Relaxed structures: SrMgSe2

In SrMgSe2, every Se atom was replaced by O, S or Te. Each began in the structure of SrMgSe2, and the atoms and the lattice relaxed within its symmetry.

SrMgSe2 (P4/mmm), relaxed in AM05 (VASP):
{"group": "P4/mmm", "cell": {"a": 4.188, "c": 5.921}, "sites": [["Mg", "1d", 0.5, 0.5, 0.5], ["Se", "1b", 0, 0, 0.5], ["Se", "1c", 0.5, 0.5, 0], ["Sr", "1a", 0, 0, 0]]}

SrMgSe2 (P4/mmm), relaxed in r2SCAN+rVV10 (VASP):
{"group": "P4/mmm", "cell": {"a": 4.196, "c": 5.929}, "sites": [["Mg", "1d", 0.5, 0.5, 0.5], ["Se", "1b", 0, 0, 0.5], ["Se", "1c", 0.5, 0.5, 0], ["Sr", "1a", 0, 0, 0]]}

SrMgO2 (P4/mmm), unstable to distortion according to a learned potential, relaxed in AM05 (VASP):
{"group": "P4/mmm", "cell": {"a": 3.411, "c": 4.797}, "sites": [["Mg", "1d", 0.5, 0.5, 0.5], ["O", "1b", 0, 0, 0.5], ["O", "1c", 0.5, 0.5, 0], ["Sr", "1a", 0, 0, 0]]}

SrMgO2 (P4/mmm), unstable to distortion according to a learned potential, relaxed in r2SCAN+rVV10 (VASP):
{"group": "P4/mmm", "cell": {"a": 3.407, "c": 4.792}, "sites": [["Mg", "1d", 0.5, 0.5, 0.5], ["O", "1b", 0, 0, 0.5], ["O", "1c", 0.5, 0.5, 0], ["Sr", "1a", 0, 0, 0]]}

SrMgS2 (P4/mmm), unstable to distortion according to a learned potential, relaxed in PBEsol (GPAW):
{"group": "P4/mmm", "cell": {"a": 4.01, "c": 5.66}, "sites": [["Mg", "1d", 0.5, 0.5, 0.5], ["S", "1b", 0, 0, 0.5], ["S", "1c", 0.5, 0.5, 0], ["Sr", "1a", 0, 0, 0]]}

SrMgS2 (P4/mmm), unstable to distortion according to a learned potential, relaxed in AM05 (VASP):
{"group": "P4/mmm", "cell": {"a": 4.018, "c": 5.673}, "sites": [["Mg", "1d", 0.5, 0.5, 0.5], ["S", "1b", 0, 0, 0.5], ["S", "1c", 0.5, 0.5, 0], ["Sr", "1a", 0, 0, 0]]}

SrMgS2 (P4/mmm), unstable to distortion according to a learned potential, relaxed in r2SCAN+rVV10 (VASP):
{"group": "P4/mmm", "cell": {"a": 4.027, "c": 5.685}, "sites": [["Mg", "1d", 0.5, 0.5, 0.5], ["S", "1b", 0, 0, 0.5], ["S", "1c", 0.5, 0.5, 0], ["Sr", "1a", 0, 0, 0]]}

SrMgTe2 (P4/mmm), unstable to distortion according to a learned potential, relaxed in PBEsol (GPAW):
{"group": "P4/mmm", "cell": {"a": 4.472, "c": 6.335}, "sites": [["Mg", "1d", 0.5, 0.5, 0.5], ["Sr", "1a", 0, 0, 0], ["Te", "1b", 0, 0, 0.5], ["Te", "1c", 0.5, 0.5, 0]]}

SrMgTe2 (P4/mmm), unstable to distortion according to a learned potential, relaxed in AM05 (VASP):
{"group": "P4/mmm", "cell": {"a": 4.487, "c": 6.356}, "sites": [["Mg", "1d", 0.5, 0.5, 0.5], ["Sr", "1a", 0, 0, 0], ["Te", "1b", 0, 0, 0.5], ["Te", "1c", 0.5, 0.5, 0]]}

SrMgTe2 (P4/mmm), unstable to distortion according to a learned potential, relaxed in r2SCAN+rVV10 (VASP):
{"group": "P4/mmm", "cell": {"a": 4.505, "c": 6.377}, "sites": [["Mg", "1d", 0.5, 0.5, 0.5], ["Sr", "1a", 0, 0, 0], ["Te", "1b", 0, 0, 0.5], ["Te", "1c", 0.5, 0.5, 0]]}

SrMgS2 (P4/mmm), held on the lattice of SrMgSe2, relaxed in r2SCAN (VASP):
{"group": "P4/mmm", "cell": {"a": 4.211, "c": 5.95}, "sites": [["Mg", "1d", 0.5, 0.5, 0.5], ["S", "1b", 0, 0, 0.5], ["S", "1c", 0.5, 0.5, 0], ["Sr", "1a", 0, 0, 0]]}

SrMgS2 (P4/mmm), held on the lattice of SrMgSe2, relaxed in PBEsol (GPAW):
{"group": "P4/mmm", "cell": {"a": 4.177, "c": 5.905}, "sites": [["Mg", "1d", 0.5, 0.5, 0.5], ["S", "1b", 0, 0, 0.5], ["S", "1c", 0.5, 0.5, 0], ["Sr", "1a", 0, 0, 0]]}

SrMgS2 (P4/mmm), held on the lattice of SrMgSe2, relaxed in AM05 (VASP):
{"group": "P4/mmm", "cell": {"a": 4.188, "c": 5.921}, "sites": [["Mg", "1d", 0.5, 0.5, 0.5], ["S", "1b", 0, 0, 0.5], ["S", "1c", 0.5, 0.5, 0], ["Sr", "1a", 0, 0, 0]]}

SrMgS2 (P4/mmm), held on the lattice of SrMgSe2, relaxed in r2SCAN+rVV10 (VASP):
{"group": "P4/mmm", "cell": {"a": 4.196, "c": 5.929}, "sites": [["Mg", "1d", 0.5, 0.5, 0.5], ["S", "1b", 0, 0, 0.5], ["S", "1c", 0.5, 0.5, 0], ["Sr", "1a", 0, 0, 0]]}
